Relaxed structures: Zn2Mo3O8

In Zn2Mo3O8, one Mo atom in 6 was replaced by Ta or W. All runs used one cell of 26 atoms, in which the atoms and the lattice relaxed.

Zn2Mo3O8 (P63mc), relaxed in PBEsol (VASP) (doubtful: this method may have relaxed the cell to another structure than the given one):
{"group": "P6_3mc", "cell": {"a": 5.736, "c": 10.411}, "sites": [["Mo", "6c", 0.1823, 0.3646, 0.7021], ["O", "2a", 0, 0, 0.1075], ["O", "2b", "1/3", "2/3", 0.8367], ["O", "6c", 0.0314, 0.5157, 0.5727], ["O", "6c", 0.1678, 0.3356, 0.2953], ["Zn", "2b", "1/3", "2/3", 0.0191], ["Zn", "2b", "1/3", "2/3", 0.4102]]}

Ta substituting for Mo in Zn2Mo3O8 (P63mc), 1 in 6, relaxed in PBEsol (VASP) (doubtful: this method may have relaxed the cell to another structure than the given one):
26
Lattice="5.796 -0.0385 0.0269 -2.9314 5.001 -0.0186 0.0405 -0.0088 10.3505" pbc="T T T"
Zn -0.008 3.311 0.171
O 2.879 0.138 0.753
O 1.549 2.41 0.766
O 4.184 2.395 0.758
O 5.775 -0.03 1.141
Mo 1.563 0.902 2.093
Mo 4.188 0.885 2.104
Mo 2.86 3.148 2.096
O -0.031 1.675 3.045
O -1.496 4.165 3.049
O 1.393 4.142 3.05
O 2.875 1.641 3.491
Zn -0.05 3.33 4.223
Zn 2.989 1.597 5.385
O 1.399 2.517 5.929
O -1.269 2.579 5.915
O 0.013 4.8 5.939
O 0.025 0.004 6.206
Ta -1.427 4.141 7.229
Mo 0.098 1.804 7.256
Mo 1.37 3.996 7.261
O 4.418 0.772 8.241
O 1.492 0.847 8.295
O 2.888 3.26 8.305
O -0.095 3.384 8.613
Zn 3.005 1.577 9.441

W substituting for Mo in Zn2Mo3O8 (P63mc), 1 in 6, relaxed in PBEsol (VASP) (doubtful: this method may have relaxed the cell to another structure than the given one):
26
Lattice="5.7471 -0.0081 0.0136 -2.8806 4.9733 -0.0135 0.0205 -0.0116 10.4197" pbc="T T T"
Zn 0.005 3.302 0.218
O 2.872 0.144 0.787
O 1.574 2.396 0.769
O 4.174 2.399 0.787
O 2.864 4.961 1.14
Mo 1.568 0.899 2.126
Mo 4.17 0.898 2.131
Mo 2.867 3.15 2.126
O -0.006 1.665 3.089
O -1.44 4.137 3.089
O 1.417 4.13 3.088
O 2.866 1.65 3.528
Zn -0.011 3.312 4.28
Zn 2.859 1.655 5.425
O -1.329 2.579 5.977
O 1.287 2.562 5.98
O -0.035 4.819 5.977
O 2.874 4.956 6.343
Mo -0.006 1.819 7.329
W -1.329 4.073 7.328
Mo 1.284 4.054 7.329
O 1.445 0.826 8.313
O 4.301 0.822 8.318
O 2.87 3.294 8.313
O -0.035 3.326 8.738
Zn 2.882 1.641 9.508
